Relaxed structures: Hf2Si

In Hf2Si, one Hf atom in 16 was replaced by Ag or Pb. All runs used one cell of 24 atoms, in which the atoms and the lattice relaxed.

Ag substituting for Hf in Hf2Si (I4/mcm), 1 in 16, relaxed in r2SCAN:
{"group": "Imm2", "cell": {"a": 9.253, "b": 10.383, "c": 9.219}, "sites": [["Ag", "2a", 0, 0, 0.6592], ["Hf", "2a", 0, 0, 0.3428], ["Hf", "2b", 0, 0.5, 0.3403], ["Hf", "2b", 0, 0.5, 0.6569], ["Hf", "4c", 0.1581, 0.5, 0.0004], ["Hf", "4c", 0.1586, 0, 0.0021], ["Hf", "4d", 0, 0.2485, 0.1551], ["Hf", "4d", 0, 0.2502, 0.8402], ["Hf", "8e", 0.1581, 0.2531, 0.4995], ["Si", "8e", 0.2479, 0.373, 0.2504], ["Si", "8e", 0.2484, 0.1245, 0.2513]]}

Ag substituting for Hf in Hf2Si (I4/mcm), 1 in 16, relaxed in PBEsol:
{"group": "Imm2", "cell": {"a": 9.163, "b": 10.328, "c": 9.164}, "sites": [["Ag", "2a", 0, 0, 0.6606], ["Hf", "2a", 0, 0, 0.3436], ["Hf", "2b", 0, 0.5, 0.3402], ["Hf", "2b", 0, 0.5, 0.657], ["Hf", "4c", 0.1587, 0.5, 0], ["Hf", "4c", 0.1588, 0, 0.0018], ["Hf", "4d", 0, 0.2487, 0.1545], ["Hf", "4d", 0, 0.2509, 0.8407], ["Hf", "8e", 0.1581, 0.2526, 0.4996], ["Si", "8e", 0.2483, 0.3732, 0.2507], ["Si", "8e", 0.2483, 0.1246, 0.2509]]}

Pb substituting for Hf in Hf2Si (I4/mcm), 1 in 16, relaxed in r2SCAN:
{"group": "Imm2", "cell": {"a": 9.437, "b": 10.362, "c": 9.191}, "sites": [["Hf", "2a", 0, 0, 0.3339], ["Hf", "2b", 0, 0.5, 0.3443], ["Hf", "2b", 0, 0.5, 0.6591], ["Hf", "4c", 0.152, 0.5, 0.9998], ["Hf", "4c", 0.1585, 0, 0.9998], ["Hf", "4d", 0, 0.2455, 0.1568], ["Hf", "4d", 0, 0.2497, 0.8397], ["Hf", "8e", 0.158, 0.249, 0.5016], ["Pb", "2a", 0, 0, 0.6494], ["Si", "8e", 0.2376, 0.3689, 0.2528], ["Si", "8e", 0.2498, 0.1244, 0.2508]]}

Pb substituting for Hf in Hf2Si (I4/mcm), 1 in 16, relaxed in PBEsol:
{"group": "Imm2", "cell": {"a": 9.359, "b": 10.304, "c": 9.137}, "sites": [["Hf", "2a", 0, 0, 0.3329], ["Hf", "2b", 0, 0.5, 0.3449], ["Hf", "2b", 0, 0.5, 0.6594], ["Hf", "4c", 0.1523, 0.5, 0.9997], ["Hf", "4c", 0.1585, 0, 0.9998], ["Hf", "4d", 0, 0.2456, 0.1567], ["Hf", "4d", 0, 0.2499, 0.8402], ["Hf", "8e", 0.1578, 0.2487, 0.5015], ["Pb", "2a", 0, 0, 0.6492], ["Si", "8e", 0.2379, 0.3694, 0.2532], ["Si", "8e", 0.25, 0.1244, 0.2505]]}
